Crystal record: FeAu2Ni (P4/mmm)

FeAu2Ni was derived from FePt2Ni (P4/mmm; itself made from NiPt by substitution) by replacing Pt by Au.

Structure relaxed by PBE in the program VASP. Also run on that structure: r2SCAN (VASP). Relaxed separately: the machine-learned potential SevenNet-l3i5 and WC (GPAW).

Computing times, on virtual CPUs of a shared server
Method | k-points | One run
PBE (VASP) | 14×14×5 | not given
WC (GPAW) | 14×14×5 | 3.3 min on 6 CPUs
r2SCAN (VASP) | 14×14×5 | not given
SevenNet-l3i5 | n/a | under 1 s on 1 CPU
One run is the wall time to compute the 4-atom cell from scratch, at fixed geometry with those k-points, plus any analysis of its bands, orbitals and charges, which differs between methods.

A machine-learned potential finds that this structure, once disturbed, distorts and gains at least 13 meV per atom. The density of states is a broadened average over interpolated bands, and can be 20% or more from the value at the Fermi level itself. The Fermi velocity is from interpolated bands, which at times puts it 10 to 20% too low. Bulk FeAu2Ni was computed with parallel spins. At its relaxed geometry under PBE, the lower of two antiparallel starts ends about 25 meV per magnetic atom higher, and no other order was tried.

The crystal is tetragonal (P4/mmm). Its primitive cell in extended XYZ format, in Å:
4
Lattice="2.8285 0 0 0 2.8285 0 0 0 7.3721" pbc="T T T"
Fe 1.414 1.414 0
Ni 1.414 1.414 3.686
Au 0 0 5.494
Au 0 0 1.878

At 0 K, SevenNet-l3i5 finds it unstable against strain. In PBE it is unstable against its elements.

Property | PBE | SevenNet-l3i5 | r2SCAN | WC
Formation energy (eV/atom) | 0.104 | 0.225 | n/a | 0.131
Spin moment per atom (μB) | 0.81 | n/a | 0.86 | 0.80
Volume per atom (Å³) | 14.75 | 14.71 | n/a | 14.31
Density of states at E_F (states/eV per atom) | 0.75 | n/a | 0.60 | 0.72
Mean Fermi velocity (10⁵ m/s) | 3.8 | n/a | 4.4 | 3.9

It has no band gap in PBE, and the states at the Fermi level are mainly Fe d and Ni d. Local-orbital RPBE in the program SIESTA has no result, as its relaxation didn't settle in 14 steps.